Relaxed structures: Cs3GaF6

In Cs3GaF6, one F atom in 24 was replaced by O, S or Cl. All runs used one cell of 40 atoms, in which the atoms and the lattice relaxed.

O substituting for F in Cs3GaF6 (R-3), 1 in 24, spin-polarized, relaxed in HSE06:
40
Lattice="0.1212 -7.78 -5.4257 -6.7776 3.8839 -5.2599 6.8611 3.7911 -5.4362" pbc="T T T"
Cs 0.196 -0.097 -16.098
F 3.158 -0.497 -12.461
F -1.093 2.829 -12.321
F -1.878 -2.357 -12.111
Cs 0.135 -0.02 -12.031
Cs 0.155 -3.914 -10.752
Cs 3.592 -2.057 -9.522
Cs -3.271 -2.012 -9.396
F 5.539 0.329 -9.377
Cs 0.139 3.766 -9.433
F -1.293 0.299 -9.337
F 2.076 6.16 -9.296
F 4.804 -4.927 -9.22
F 1.362 0.904 -9.183
F -2.036 -4.82 -9.087
F 0.626 -1.649 -9.037
F -6.316 -1.59 -8.943
F -2.916 4.161 -8.889
Ga 3.541 -5.879 -8.144
Ga 0.115 -0.082 -8.085
Ga 3.465 5.728 -8.06
Ga -6.708 0.006 -7.966
F 3.105 -4.257 -7.228
F 6.544 1.512 -7.165
F -1.098 -1.189 -7.069
O -0.416 1.516 -7.119
F 2.223 4.703 -7.025
F -4.631 4.838 -6.903
F -1.887 -6.279 -6.814
F 1.487 -0.351 -6.77
Cs 0.096 -3.917 -6.689
F -5.316 -0.408 -6.731
Cs 3.504 1.931 -6.714
Cs -3.434 2.013 -6.575
Cs 3.485 -1.982 -5.439
Cs -3.305 -1.939 -5.361
Cs 0.064 -0.082 -4.067
F 2.056 2.256 -4.009
F 1.316 -2.908 -3.786
F -2.971 0.379 -3.647

O substituting for F in Cs3GaF6 (R-3), 1 in 24, spin-polarized, relaxed in PBEsol:
40
Lattice="0.0758 -7.6878 -5.3169 -6.7204 3.8119 -5.1724 6.8065 3.7741 -5.3108" pbc="T T T"
Cs 0.164 -0.101 -15.783
F 3.081 -0.443 -12.211
F -1.056 2.761 -12.008
F -1.851 -2.312 -11.873
Cs 0.111 -0.028 -11.78
Cs 0.113 -3.886 -10.546
Cs 3.496 -2.021 -9.343
Cs 0.118 3.716 -9.262
Cs -3.29 -2.006 -9.229
F 5.414 0.29 -9.172
F 4.699 -4.812 -9.073
F -1.387 0.295 -9.107
F 1.288 0.894 -9.083
F 2.027 6.06 -9.121
F -2.075 -4.772 -8.977
F 0.571 -1.652 -8.852
F -6.258 -1.629 -8.795
F -2.864 4.093 -8.748
Ga 3.476 -5.791 -7.969
Ga 0.085 -0.068 -7.908
Ga 3.44 5.673 -7.894
Ga -6.672 -0.026 -7.831
F 3.027 -4.173 -7.045
O -0.45 1.532 -6.982
F 6.447 1.542 -7.005
F -1.072 -1.184 -6.828
F 2.225 4.654 -6.814
F -1.877 -6.188 -6.675
F -4.552 4.737 -6.721
F -5.23 -0.381 -6.628
F 1.51 -0.272 -6.629
Cs 0.073 -3.886 -6.54
Cs 3.499 1.939 -6.547
Cs -3.365 1.965 -6.457
Cs -3.305 -1.937 -5.258
Cs 3.427 -1.931 -5.329
Cs 0.026 -0.073 -4.007
F 1.999 2.225 -3.914
F 1.237 -2.848 -3.792
F -2.936 0.321 -3.581

O substituting for F in Cs3GaF6 (R-3), 1 in 24, spin-polarized, relaxed in r2SCAN:
40
Lattice="0.1058 -7.6996 -5.3749 -6.718 3.8463 -5.2321 6.8061 3.7746 -5.3995" pbc="T T T"
Cs 0.188 -0.071 -15.984
F 3.18 -0.455 -12.346
F -1.113 2.847 -12.232
F -1.875 -2.332 -12.009
Cs 0.149 -0.012 -11.96
Cs 0.144 -3.866 -10.669
Cs 3.571 -2.01 -9.445
Cs 0.134 3.761 -9.368
Cs -3.274 -1.979 -9.317
F -1.282 0.313 -9.288
F 5.483 0.41 -9.29
F 2.056 6.178 -9.218
F 4.781 -4.884 -9.146
F 1.371 0.901 -9.108
F -2.005 -4.793 -9.025
F 0.627 -1.637 -8.952
F -6.329 -1.582 -8.908
F -2.9 4.109 -8.829
Ga 3.501 -5.807 -8.076
Ga 0.108 -0.067 -8.021
Ga 3.44 5.694 -8.009
Ga -6.657 0.007 -7.914
F 3.084 -4.179 -7.176
O -0.44 1.529 -7.081
F 6.546 1.528 -7.086
F -1.115 -1.169 -7.024
F 2.184 4.703 -6.97
F -4.613 4.822 -6.863
F -1.876 -6.27 -6.778
F -5.272 -0.464 -6.705
F 1.459 -0.318 -6.689
Cs 3.496 1.922 -6.685
Cs 0.087 -3.886 -6.644
Cs -3.421 1.99 -6.546
Cs 3.446 -1.948 -5.398
Cs -3.282 -1.916 -5.323
Cs 0.035 -0.062 -4.017
F 2.047 2.257 -3.997
F 1.324 -2.902 -3.762
F -3.005 0.364 -3.646

S substituting for F in Cs3GaF6 (R-3), 1 in 24, spin-polarized, relaxed in HSE06:
40
Lattice="0.5212 -7.9236 -5.6 -7.0353 4.0801 -5.1061 7.0041 3.4623 -5.5257" pbc="T T T"
Ga 3.787 -2.325 -13.573
F -0.9 2.619 -12.463
F 5.165 -3.03 -12.448
F 3.599 -0.801 -12.439
Cs 0.501 -0.247 -12.279
F -1.931 -2.609 -12.16
Cs 0.254 -3.891 -10.687
Cs -3.021 1.897 -10.627
Cs 4.13 -2.325 -9.655
F 1.33 -1.586 -9.551
F -0.774 0.187 -9.647
Cs 0.493 3.488 -9.571
F 5.1 -5.218 -9.361
Cs -3.231 -2.028 -9.438
F -1.962 -4.857 -9.115
F -6.403 -1.537 -9.073
F 3.401 4.061 -9.121
F 1.846 6.284 -9.098
F -5.179 0.882 -8.964
F 1.775 0.923 -8.974
Ga 3.793 -6.086 -8.283
Ga 0.519 -0.403 -8.342
Ga -6.559 0.021 -7.957
F -0.681 -1.795 -7.809
F 3.526 -4.496 -7.263
F 1.947 4.659 -6.956
F 1.722 -0.836 -6.909
S -0.644 1.172 -6.933
Cs 0.468 -4.229 -6.757
F -5.225 -0.679 -6.78
F -6.71 1.59 -6.846
Cs 3.173 1.966 -6.591
Cs -3.817 2.323 -6.282
Cs 6.732 3.339 -5.554
Cs -2.93 -1.785 -5.389
F -0.816 -3.33 -4.053
Cs 0.582 -0.438 -4.053
F 1.889 2.384 -3.899
F 3.463 0.226 -3.719
F 1.909 0.962 -1.622

S substituting for F in Cs3GaF6 (R-3), 1 in 24, spin-polarized, relaxed in PBEsol:
40
Lattice="0.5592 -7.7939 -5.4866 -6.9854 4.0481 -4.999 6.9425 3.383 -5.4352" pbc="T T T"
Ga 3.771 -2.277 -13.309
F 5.135 -2.992 -12.168
F 3.567 -0.753 -12.174
F -0.862 2.546 -12.206
Cs 0.526 -0.24 -12.039
F -1.888 -2.544 -11.879
Cs 0.258 -3.863 -10.513
Cs -2.95 1.919 -10.373
Cs 4.103 -2.27 -9.447
F 1.308 -1.592 -9.4
F -0.769 0.246 -9.422
Cs 0.534 3.406 -9.428
F 5.086 -5.096 -9.178
Cs -3.198 -1.971 -9.231
F 3.37 3.977 -8.974
F 1.804 6.208 -8.962
F -1.9 -4.731 -8.928
F -6.316 -1.532 -8.92
F -5.105 0.9 -8.832
F 1.845 0.891 -8.84
Ga 3.78 -5.975 -8.104
Ga 0.571 -0.403 -8.149
Ga -6.475 0.033 -7.813
F -0.653 -1.782 -7.605
F 3.516 -4.395 -7.065
S -0.643 1.187 -6.885
F 1.804 -0.863 -6.753
F 1.871 4.576 -6.828
F -6.63 1.608 -6.706
Cs 0.514 -4.191 -6.639
F -5.121 -0.659 -6.644
Cs 3.113 1.957 -6.451
Cs -3.788 2.317 -6.168
Cs 6.644 3.232 -5.48
Cs -2.841 -1.708 -5.291
F -0.796 -3.293 -4.01
Cs 0.601 -0.446 -4.027
F 1.825 2.376 -3.824
F 3.415 0.217 -3.675
F 1.857 0.928 -1.567

S substituting for F in Cs3GaF6 (R-3), 1 in 24, spin-polarized, relaxed in r2SCAN:
40
Lattice="0.5236 -7.8308 -5.5253 -7.0017 4.0536 -5.0621 6.9566 3.428 -5.4683" pbc="T T T"
Ga 3.76 -2.281 -13.413
F 5.133 -3.008 -12.303
F 3.593 -0.765 -12.276
F -0.898 2.598 -12.311
Cs 0.501 -0.24 -12.157
F -1.926 -2.581 -12.014
Cs 0.238 -3.836 -10.562
Cs -3.002 1.92 -10.483
Cs 4.111 -2.291 -9.526
F 1.334 -1.55 -9.475
F -0.787 0.204 -9.544
Cs 0.462 3.481 -9.481
Cs -3.24 -1.974 -9.318
F 5.097 -5.158 -9.241
F -1.939 -4.791 -9.008
F -6.381 -1.521 -8.987
F 3.358 4.019 -9.04
F 1.824 6.257 -9
F -5.165 0.896 -8.896
F 1.769 0.935 -8.897
Ga 0.523 -0.391 -8.253
Ga 3.777 -6 -8.171
Ga -6.53 0.035 -7.879
F -0.672 -1.794 -7.742
F 3.543 -4.417 -7.144
S -0.676 1.167 -6.893
F 1.911 4.624 -6.875
F 1.729 -0.84 -6.835
F -6.689 1.601 -6.775
Cs 0.491 -4.191 -6.685
F -5.182 -0.652 -6.718
Cs 3.165 1.948 -6.523
Cs -3.822 2.324 -6.224
Cs 6.684 3.299 -5.504
Cs -2.903 -1.741 -5.332
F -0.827 -3.296 -4.007
Cs 0.552 -0.415 -4.015
F 1.879 2.408 -3.851
F 3.418 0.227 -3.69
F 1.879 0.978 -1.592

Cl substituting for F in Cs3GaF6 (R-3), 1 in 24, relaxed in HSE06:
40
Lattice="0.5167 -7.9473 -5.6285 -6.9959 4.053 -5.0863 6.9839 3.4527 -5.5161" pbc="T T T"
Ga 3.8 -2.367 -13.606
F 5.155 -3.071 -12.463
F 3.574 -0.854 -12.458
F -0.88 2.559 -12.436
Cs 0.49 -0.3 -12.31
F -1.903 -2.707 -12.173
Cs 0.285 -3.959 -10.757
Cs -2.966 1.829 -10.562
Cs 4.134 -2.396 -9.661
F -0.762 -0.091 -9.678
Cs 0.513 3.5 -9.581
F 5.155 -5.263 -9.365
Cs -3.198 -2.09 -9.442
F 1.306 -1.827 -9.296
F -1.908 -4.874 -9.118
F -6.37 -1.571 -9.072
F 3.442 4.048 -9.135
F 1.887 6.268 -9.123
F 1.689 0.821 -9.022
F -5.184 0.87 -8.981
Ga 3.808 -6.111 -8.315
Ga 0.486 -0.472 -8.302
Ga -6.541 -0.007 -7.96
F -0.76 -1.668 -7.521
F 3.577 -4.526 -7.269
Cl -0.587 1.314 -7.003
F 1.945 4.63 -6.994
Cs 0.495 -4.203 -6.793
F 1.686 -0.759 -6.847
F -5.192 -0.687 -6.788
F -6.702 1.56 -6.848
Cs 3.15 1.92 -6.596
Cs -3.767 2.285 -6.335
Cs 6.732 3.349 -5.587
Cs -2.956 -1.843 -5.374
F -0.859 -3.364 -4.062
Cs 0.53 -0.377 -4.11
F 1.945 2.442 -3.903
F 3.453 0.236 -3.748
F 1.904 0.979 -1.652

Cl substituting for F in Cs3GaF6 (R-3), 1 in 24, relaxed in PBEsol:
40
Lattice="0.548 -7.8251 -5.5421 -6.9251 4.0113 -4.9916 6.9127 3.3768 -5.4449" pbc="T T T"
Ga 3.783 -2.332 -13.396
F 5.136 -3.038 -12.248
F 3.55 -0.816 -12.248
F -0.847 2.481 -12.237
Cs 0.524 -0.308 -12.126
F -1.842 -2.655 -11.95
Cs 0.299 -3.894 -10.587
Cs -2.899 1.825 -10.381
F -0.749 -0.085 -9.556
Cs 4.125 -2.362 -9.514
Cs 0.532 3.428 -9.454
Cs -3.153 -2.04 -9.283
F 5.134 -5.163 -9.239
F 1.337 -1.812 -9.16
F -1.847 -4.764 -8.98
F 3.402 3.954 -9.012
F 1.843 6.18 -9.009
F -6.263 -1.57 -8.948
F 1.718 0.83 -8.899
F -5.076 0.877 -8.852
Ga 3.791 -6.018 -8.185
Ga 0.5 -0.459 -8.168
Ga -6.437 -0.005 -7.834
F -0.748 -1.669 -7.39
F 3.552 -4.433 -7.137
Cl -0.564 1.296 -6.892
F 1.885 4.544 -6.877
Cs 0.529 -4.15 -6.697
F 1.713 -0.757 -6.712
F -5.085 -0.682 -6.659
F -6.605 1.565 -6.719
Cs 3.101 1.902 -6.483
Cs -3.721 2.267 -6.223
Cs 6.644 3.256 -5.528
Cs -2.886 -1.79 -5.273
Cs 0.549 -0.397 -4.053
F -0.825 -3.318 -4.036
F 1.884 2.406 -3.856
F 3.414 0.204 -3.711
F 1.86 0.939 -1.606

Cl substituting for F in Cs3GaF6 (R-3), 1 in 24, relaxed in r2SCAN:
40
Lattice="0.5197 -7.8554 -5.5634 -6.9599 4.0183 -5.0374 6.9468 3.4176 -5.4661" pbc="T T T"
Ga 3.783 -2.323 -13.46
F 5.135 -3.044 -12.335
F 3.586 -0.811 -12.316
F -0.866 2.535 -12.303
Cs 0.517 -0.304 -12.194
F -1.886 -2.676 -12.046
Cs 0.271 -3.895 -10.638
Cs -2.937 1.835 -10.438
Cs 4.133 -2.353 -9.555
F -0.76 -0.099 -9.604
Cs 0.494 3.478 -9.496
F 5.136 -5.201 -9.278
Cs -3.206 -2.039 -9.331
F 1.33 -1.8 -9.206
F 3.401 4 -9.051
F -1.889 -4.816 -9.031
F -6.347 -1.566 -8.994
F 1.87 6.234 -9.028
F 1.684 0.831 -8.945
F -5.145 0.86 -8.908
Ga 3.791 -6.028 -8.221
Ga 0.484 -0.462 -8.221
Ga -6.499 -0.006 -7.886
F -0.757 -1.672 -7.456
F 3.589 -4.448 -7.175
Cl -0.605 1.294 -6.944
F 1.92 4.606 -6.907
F 1.681 -0.752 -6.765
F -6.656 1.557 -6.776
Cs 0.522 -4.166 -6.737
F -5.148 -0.688 -6.727
Cs 3.141 1.908 -6.53
Cs -3.762 2.277 -6.267
Cs 6.689 3.305 -5.543
Cs -2.924 -1.794 -5.312
Cs 0.51 -0.371 -4.058
F -0.849 -3.319 -4.026
F 1.922 2.448 -3.856
F 3.413 0.231 -3.722
F 1.885 0.987 -1.617
